Relaxed structures: TaWSe4

The amount of As in strained TaWSe4 was varied, by putting it in place of one Se atom (next to 3 W) in cells of 54, 24 and 6 atoms. In each cell the atoms and the lattice normal to the strained plane relaxed.

TaWSe4 (P-6m2), under +0.5% of biaxial strain in the (0001) plane, relaxed in rev-vdW-DF2 (Quantum ESPRESSO):
{"group": "P-6m2", "cell": {"a": 3.38, "c": 12.912}, "sites": [["Se", "2g", 0, 0, 0.128], ["Se", "2h", "1/3", "2/3", 0.3683], ["Ta", "1f", "2/3", "1/3", 0.5], ["W", "1e", "2/3", "1/3", 0]]}

TaWSe4 (P-6m2), under +0.5% of biaxial strain in the (0001) plane, relaxed in r2SCAN+rVV10 (VASP):
{"group": "P-6m2", "cell": {"a": 3.38, "c": 13.024}, "sites": [["Se", "2g", 0, 0, 0.1259], ["Se", "2h", "1/3", "2/3", 0.3705], ["Ta", "1f", "2/3", "1/3", 0.5], ["W", "1e", "2/3", "1/3", 0]]}

As substituting for Se (next to 3 W) in TaWSe4 (P-6m2), under +0.5% of biaxial strain in the (0001) plane, 2.78% As, relaxed in rev-vdW-DF2 (Quantum ESPRESSO):
{"group": "P3m1", "cell": {"a": 10.14, "c": 12.812}, "sites": [["As", "1a", 0, 0, 0.8685], ["Se", "1a", 0, 0, 0.1267], ["Se", "1b", "1/3", "2/3", 0.1281], ["Se", "1b", "1/3", "2/3", 0.8697], ["Se", "1c", "2/3", "1/3", 0.128], ["Se", "1c", "2/3", "1/3", 0.8707], ["Se", "3d", 0.1101, 0.2202, 0.6374], ["Se", "3d", 0.1105, 0.221, 0.3654], ["Se", "3d", 0.1121, 0.5561, 0.6318], ["Se", "3d", 0.1128, 0.5564, 0.3706], ["Se", "3d", 0.4423, 0.2212, 0.3693], ["Se", "3d", 0.4428, 0.2214, 0.6326], ["Se", "6e", 0.0003, 0.3337, 0.8702], ["Se", "6e", 0.0006, 0.3336, 0.1276], ["Ta", "3d", 0.2162, 0.1081, 0.5014], ["Ta", "3d", 0.2177, 0.4354, 0.5018], ["Ta", "3d", 0.5564, 0.1129, 0.5008], ["W", "3d", 0.222, 0.111, 0.9981], ["W", "3d", 0.2227, 0.4454, 0.9988], ["W", "3d", 0.5554, 0.1107, 0.9993]]}

As substituting for Se (next to 3 W) in TaWSe4 (P-6m2), under +0.5% of biaxial strain in the (0001) plane, 6.25% As, relaxed in rev-vdW-DF2 (Quantum ESPRESSO):
{"group": "P3m1", "cell": {"a": 6.76, "c": 12.655}, "sites": [["As", "1a", 0, 0, 0.8661], ["Se", "1a", 0, 0, 0.1277], ["Se", "1c", "2/3", "1/3", 0.3676], ["Se", "1c", "2/3", "1/3", 0.6367], ["Se", "3d", 0.0011, 0.5006, 0.1281], ["Se", "3d", 0.1659, 0.3318, 0.637], ["Se", "3d", 0.1667, 0.3334, 0.368], ["Se", "3d", 0.5, 0.0001, 0.8678], ["Ta", "1b", "1/3", "2/3", 0.5032], ["Ta", "3d", 0.3341, 0.1671, 0.5023], ["W", "1b", "1/3", "2/3", 0.9977], ["W", "3d", 0.3325, 0.1663, 0.9972]]}

As substituting for Se (next to 3 W) in TaWSe4 (P-6m2), under +0.5% of biaxial strain in the (0001) plane, 25% As, relaxed in rev-vdW-DF2 (Quantum ESPRESSO):
6
Lattice="1.6899 -2.927 0 1.6899 2.927 0 0 0 12.233" pbc="T T T"
Se 0 0 1.548
Se 1.69 0.976 4.518
Ta 1.69 -0.976 6.22
Se 1.69 0.976 7.929
As 0 0 10.494
W 1.69 -0.976 12.107

As substituting for Se (next to 3 W) in TaWSe4 (P-6m2), under +0.5% of biaxial strain in the (0001) plane, 25% As, relaxed in r2SCAN+rVV10 (VASP):
6
Lattice="1.6899 -2.927 0 1.6899 2.927 0 0 0 12.3161" pbc="T T T"
Se 0 0 1.517
Se 1.69 0.976 4.587
Ta 1.69 -0.976 6.276
Se 1.69 0.976 7.969
As 0 0 10.589
W 1.69 -0.976 12.168
